Monoclinic Y5ScAs3Te3 from first principles

Y5ScAs3Te3 was built from Sc2AsTe (R-3m) by replacing 83.3% of the Sc by Y in an ordered pattern.

Method
r2SCAN: meta-GGA DFT (our DFT code), gave the structure
HSE06: hybrid DFT (our DFT code), relaxed for itself
PBEsol: plane-wave DFT (our DFT code), relaxed for itself
MACE-MPA-0: machine-learned potential, relaxed for itself

Computing times, on virtual CPUs of a shared AMD EPYC server
Method | k-points | One run
r2SCAN (our DFT code) | 5×5×5 | 2.7 min on 1 CPU
r2SCAN (GPAW) | 5×5×5 | not given
PBEsol (our DFT code) | 5×5×5 | 1.9 min on 1 CPU
rMS-RPBEl (VASP) | 5×5×5 | not given
r2SCAN+D3(BJ)-ATM+SOC (our DFT code) | 5×5×5 | 2.1 min on 6 CPUs
HSE06 (our DFT code) | 5×5×5 | 2 min on 8 CPUs
MACE-MPA-0 | n/a | under 1 s on 1 CPU
One run is the wall time to compute the 12-atom cell from scratch, at fixed geometry with those k-points, plus any analysis of its bands, orbitals and charges, which differs between methods.

HSE06 tends to make a metal's bands too wide and its moments too large, so a GGA is often nearer to measurement. The density of states is a broadened average over interpolated bands, and can be 20% or more from the value at the Fermi level itself.

Structure
Monoclinic, Cm (No. 8), with a = 7.217 Å, b = 12.498 Å, c = 7.415 Å, β = 109.0°
Y 4b (0.406, 0.3308, 0.217), 2a (0.406, 0, 0.217), 4b (0.426, 0.1662, 0.779)
Sc 2a (0.931, 0, 0.795)
As 4b (0.162, 0.1637, 0.994), 2a (0.672, 0, 0.996)
Te 2a (0.158, 0, 0.503), 4b (0.173, 0.3380, 0.505)

Properties
Formation energy (eV/atom): r2SCAN gives −1.728, HSE06 gives −1.709, PBEsol gives −1.525, MACE-MPA-0 gives −1.490
Volume per atom (Å³): r2SCAN gives 26.36, HSE06 gives 26.06, PBEsol gives 25.31, MACE-MPA-0 gives 26.39
Bulk modulus (GPa): MACE-MPA-0 gives 67
Density of states within 0.4 eV of E_F (states/eV per atom): r2SCAN gives 0.39, HSE06 gives 0.33, PBEsol gives 0.39

It has no band gap in r2SCAN, and the states at the Fermi level are mainly Y d and Sc d. It has none in HSE06 either.

Stability
At 0 K, MACE-MPA-0 finds no imaginary vibration at the zone centre. Its r2SCAN energy of mixing from Sc2AsTe and Y2AsTe in the R-3m structure is +8 meV/atom.